Relaxed structures: RhBi2

Biaxial strain was applied to RhBi2 in the (001) plane. Positive strain is tensile. The atoms and the rest of the lattice relaxed, so that the only stress is the imposed one.

RhBi2 (P21/c), -3% biaxial strain in the (001) plane, relaxed in r2SCAN (VASP):
{"group": "P2_1/c", "cell": {"a": 6.746, "b": 6.66, "c": 7.099, "beta": 115.43}, "sites": [["Bi", "4e", 0.153, 0.1397, 0.8865], ["Bi", "4e", 0.3413, 0.6393, 0.1685], ["Rh", "4e", 0.2702, 0.0004, 0.2911]]}

RhBi2 (P21/c), -3% biaxial strain in the (001) plane, relaxed in PBEsol (VASP):
{"group": "P2_1/c", "cell": {"a": 6.699, "b": 6.608, "c": 7.07, "beta": 115.99}, "sites": [["Bi", "4e", 0.1527, 0.1404, 0.8903], ["Bi", "4e", 0.3404, 0.6397, 0.1713], ["Rh", "4e", 0.2729, 0.0014, 0.2958]]}

RhBi2 (P21/c), -1.5% biaxial strain in the (001) plane, relaxed in r2SCAN (VASP):
{"group": "P2_1/c", "cell": {"a": 6.851, "b": 6.763, "c": 7.05, "beta": 116.23}, "sites": [["Bi", "4e", 0.1498, 0.1405, 0.8787], ["Bi", "4e", 0.3442, 0.6406, 0.1697], ["Rh", "4e", 0.2707, 0.0006, 0.288]]}

RhBi2 (P21/c), -1.5% biaxial strain in the (001) plane, relaxed in PBEsol (VASP):
{"group": "P2_1/c", "cell": {"a": 6.803, "b": 6.71, "c": 7.009, "beta": 116.75}, "sites": [["Bi", "4e", 0.1489, 0.1417, 0.8817], ["Bi", "4e", 0.3436, 0.6411, 0.1729], ["Rh", "4e", 0.2734, 0.0016, 0.2924]]}

RhBi2 (P21/c), +1.5% biaxial strain in the (001) plane, relaxed in r2SCAN (VASP):
{"group": "P2_1/c", "cell": {"a": 7.059, "b": 6.969, "c": 6.976, "beta": 117.8}, "sites": [["Bi", "4e", 0.1441, 0.1411, 0.8649], ["Bi", "4e", 0.3491, 0.6423, 0.1718], ["Rh", "4e", 0.2708, 0.0007, 0.2818]]}

RhBi2 (P21/c), +1.5% biaxial strain in the (001) plane, relaxed in PBEsol (VASP):
{"group": "P2_1/c", "cell": {"a": 7.01, "b": 6.914, "c": 6.918, "beta": 118.3}, "sites": [["Bi", "4e", 0.1421, 0.1431, 0.8664], ["Bi", "4e", 0.3492, 0.6432, 0.176], ["Rh", "4e", 0.2736, 0.0017, 0.286]]}

RhBi2 (P21/c), +3% biaxial strain in the (001) plane, relaxed in r2SCAN (VASP):
{"group": "P2_1/c", "cell": {"a": 7.164, "b": 7.072, "c": 6.947, "beta": 118.56}, "sites": [["Bi", "4e", 0.1415, 0.1411, 0.8595], ["Bi", "4e", 0.3513, 0.6427, 0.1735], ["Rh", "4e", 0.271, 0.0005, 0.2798]]}

RhBi2 (P21/c), +3% biaxial strain in the (001) plane, relaxed in PBEsol (VASP):
{"group": "P2_1/c", "cell": {"a": 7.1, "b": 7.017, "c": 6.878, "beta": 118.84}, "sites": [["Bi", "4e", 0.1384, 0.1436, 0.2785], ["Bi", "4e", 0.3522, 0.6438, 0.1734], ["Rh", "4e", 0.2738, 0.0015, 0.9898]]}

RhBi2 (P21/c), +3% biaxial strain in the (001) plane, other dimensions held, relaxed in r2SCAN (VASP):
{"group": "P2_1/c", "cell": {"a": 7.164, "b": 7.072, "c": 7.054, "beta": 117.74}, "sites": [["Bi", "4e", 0.1434, 0.14, 0.8643], ["Bi", "4e", 0.3503, 0.642, 0.1701], ["Rh", "4e", 0.2705, 0.0001, 0.2806]]}

RhBi2 (P21/c), +3% biaxial strain in the (001) plane, other dimensions held, relaxed in PBEsol (VASP):
{"group": "P2_1/c", "cell": {"a": 7.114, "b": 7.017, "c": 7.005, "beta": 118.25}, "sites": [["Bi", "4e", 0.1415, 0.1422, 0.8662], ["Bi", "4e", 0.3505, 0.6432, 0.1741], ["Rh", "4e", 0.2734, 0.001, 0.285]]}
